Relaxed structures: LiAlS2

In LiAlS2, one Al atom in 9 was replaced by Cd, Sn or Pb. All runs used one cell of 36 atoms, in which the atoms and the lattice relaxed.

Cd substituting for Al in LiAlS2 (P3m1), 1 in 9, relaxed in PBEsol (GPAW):
{"group": "R3m", "cell": {"a": 11.276, "c": 19.56}, "sites": [["Al", "3a", 0, 0, 0.3791], ["Al", "3a", 0, 0, 0.7154], ["Al", "18c", 0.0012, 0.3367, 0.3801], ["Cd", "3a", 0, 0, 0.0372], ["Li", "9b", 0.219, 0.4379, 0.5583], ["Li", "9b", 0.2217, 0.1109, 0.5622], ["Li", "9b", 0.2217, 0.4435, 0.8942], ["S", "3a", 0, 0, 0.2694], ["S", "3a", 0, 0, 0.6054], ["S", "3a", 0, 0, 0.9156], ["S", "9b", 0.2149, 0.4297, 0.765], ["S", "9b", 0.2213, 0.4427, 0.4287], ["S", "9b", 0.222, 0.4441, 0.0953], ["S", "18c", 0.0008, 0.3336, 0.9369]]}

Sn substituting for Al in LiAlS2 (P3m1), 1 in 9, spin-polarized, relaxed in PBEsol (GPAW):
{"group": "R3m", "cell": {"a": 11.44, "c": 19.238}, "sites": [["Al", "3a", 0, 0, 0.3781], ["Al", "3a", 0, 0, 0.7133], ["Al", "18c", 0.0052, 0.3354, 0.379], ["Li", "9b", 0.218, 0.436, 0.5612], ["Li", "9b", 0.2219, 0.1109, 0.5638], ["Li", "9b", 0.222, 0.444, 0.8982], ["S", "3a", 0, 0, 0.2669], ["S", "3a", 0, 0, 0.6022], ["S", "3a", 0, 0, 0.9168], ["S", "9b", 0.2097, 0.4194, 0.7651], ["S", "9b", 0.2221, 0.111, 0.4279], ["S", "9b", 0.2222, 0.4444, 0.4292], ["S", "18c", 0.0006, 0.3338, 0.9346], ["Sn", "3a", 0, 0, 0.0401]]}

Pb substituting for Al in LiAlS2 (P3m1), 1 in 9, relaxed in PBEsol (GPAW):
{"group": "R3m", "cell": {"a": 11.314, "c": 19.804}, "sites": [["Al", "3a", 0, 0, 0.3809], ["Al", "3a", 0, 0, 0.7487], ["Al", "18c", 0.0013, 0.3334, 0.0468], ["Li", "9b", 0.2146, 0.4292, 0.5505], ["Li", "9b", 0.2148, 0.1074, 0.5769], ["Li", "9b", 0.2202, 0.1101, 0.2246], ["Pb", "3a", 0, 0, 0.0083], ["S", "3a", 0, 0, 0.2718], ["S", "3a", 0, 0, 0.6343], ["S", "3a", 0, 0, 0.8671], ["S", "9b", 0.2094, 0.4188, 0.4284], ["S", "9b", 0.2143, 0.4285, 0.7627], ["S", "9b", 0.2222, 0.4443, 0.0961], ["S", "18c", 0.0032, 0.3277, 0.9377]]}
